Relaxed structures: RbAgO2

In RbAgO2, a fraction x of the Rb atoms was replaced by K. Every composition used one cell of 12 atoms with 3 of these sites, and the atoms and the lattice relaxed.

RbAgO2 (Pmmm), relaxed in r2SCAN (VASP):
{"group": "Pmmm", "cell": {"a": 3.052, "b": 3.778, "c": 6.011}, "sites": [["Ag", "1g", 0, 0.5, 0.5], ["O", "2t", 0.5, 0.5, 0.2802], ["Rb", "1a", 0, 0, 0]]}

RbAgO2 (Pmmm), relaxed in PBEsol (VASP):
{"group": "Pmmm", "cell": {"a": 3.037, "b": 3.789, "c": 5.932}, "sites": [["Ag", "1g", 0, 0.5, 0.5], ["O", "2t", 0.5, 0.5, 0.2787], ["Rb", "1a", 0, 0, 0]]}

RbAgO2 (started in Pmmm), relaxed in r2SCAN-L (VASP):
{"group": "P2/m", "cell": {"a": 3.07, "b": 6.001, "c": 3.774, "beta": 90.02}, "sites": [["Ag", "1f", 0, 0.5, 0.5], ["O", "2l", 0.5, 0.2777, 0.5], ["Rb", "1a", 0, 0, 0]]}

RbAgO2 (Pmmm), relaxed in vdW-DF-C09 (SIESTA):
{"group": "Pmmm", "cell": {"a": 3.073, "b": 3.718, "c": 5.962}, "sites": [["Ag", "1g", 0, 0.5, 0.5], ["O", "2t", 0.5, 0.5, 0.2754], ["Rb", "1a", 0, 0, 0]]}

KRb2Ag3O6 (P2/m), relaxed in PBEsol (VASP):
{"group": "P2/m", "cell": {"a": 4.806, "b": 5.899, "c": 7.084, "beta": 97.28}, "sites": [["Ag", "1f", 0, 0.5, 0.5], ["Ag", "2n", 0.3306, 0.5, 0.1646], ["K", "1a", 0, 0, 0], ["O", "2j", 0.5, 0.2752, 0], ["O", "4o", 0.161, 0.2766, 0.3294], ["Rb", "2m", 0.3333, 0, 0.6701]]}

KRb2Ag3O6 (P2/m), relaxed in r2SCAN-L (VASP):
{"group": "P2/m", "cell": {"a": 4.815, "b": 5.963, "c": 7.13, "beta": 98.0}, "sites": [["Ag", "1f", 0, 0.5, 0.5], ["Ag", "2n", 0.3306, 0.5, 0.1644], ["K", "1a", 0, 0, 0], ["O", "2j", 0.5, 0.2739, 0], ["O", "4o", 0.1608, 0.2755, 0.3291], ["Rb", "2m", 0.3331, 0, 0.6699]]}

KRb2Ag3O6 (P2/m), relaxed in vdW-DF-C09 (SIESTA):
{"group": "P2/m", "cell": {"a": 4.777, "b": 5.928, "c": 7.107, "beta": 98.85}, "sites": [["Ag", "1f", 0, 0.5, 0.5], ["Ag", "2n", 0.3304, 0.5, 0.1643], ["K", "1a", 0, 0, 0], ["O", "2j", 0.5, 0.2716, 0], ["O", "4o", 0.1612, 0.2733, 0.3293], ["Rb", "2m", 0.3334, 0, 0.6697]]}

K2RbAg3O6 (P2/m), relaxed in PBEsol (VASP):
{"group": "P2/m", "cell": {"a": 4.746, "b": 5.858, "c": 7.013, "beta": 97.89}, "sites": [["Ag", "1h", 0.5, 0.5, 0.5], ["Ag", "2n", 0.163, 0.5, 0.8306], ["K", "2m", 0.1672, 0, 0.3372], ["O", "2i", 0, 0.2745, 0], ["O", "4o", 0.3262, 0.2728, 0.6619], ["Rb", "1d", 0.5, 0, 0]]}

K2RbAg3O6 (P2/m), relaxed in r2SCAN-L (VASP):
{"group": "P2/m", "cell": {"a": 4.754, "b": 5.921, "c": 7.057, "beta": 98.57}, "sites": [["Ag", "1h", 0.5, 0.5, 0.5], ["Ag", "2n", 0.1629, 0.5, 0.8304], ["K", "2m", 0.1672, 0, 0.3371], ["O", "2i", 0, 0.2734, 0], ["O", "4o", 0.3259, 0.2714, 0.6616], ["Rb", "1d", 0.5, 0, 0]]}

KAgO2 (P2/m), relaxed in r2SCAN (VASP):
{"group": "P2/m", "cell": {"a": 2.987, "b": 5.872, "c": 3.574, "beta": 90.02}, "sites": [["Ag", "1f", 0, 0.5, 0.5], ["K", "1a", 0, 0, 0], ["O", "2l", 0.5, 0.271, 0.5]]}

KAgO2 (started in P2/m), relaxed in PBEsol (VASP):
{"group": "Pmmm", "cell": {"a": 2.978, "b": 3.594, "c": 5.812}, "sites": [["Ag", "1g", 0, 0.5, 0.5], ["K", "1a", 0, 0, 0], ["O", "2t", 0.5, 0.5, 0.2702]]}

KAgO2 (started in P2/m), relaxed in r2SCAN-L (VASP):
{"group": "Pmmm", "cell": {"a": 3.005, "b": 3.583, "c": 5.873}, "sites": [["Ag", "1g", 0, 0.5, 0.5], ["K", "1a", 0, 0, 0], ["O", "2t", 0.5, 0.5, 0.2688]]}

KAgO2 (started in P2/m), relaxed in vdW-DF-C09 (SIESTA):
{"group": "Pmmm", "cell": {"a": 3.009, "b": 3.54, "c": 5.832}, "sites": [["Ag", "1g", 0, 0.5, 0.5], ["K", "1a", 0, 0, 0], ["O", "2t", 0.5, 0.5, 0.2662]]}
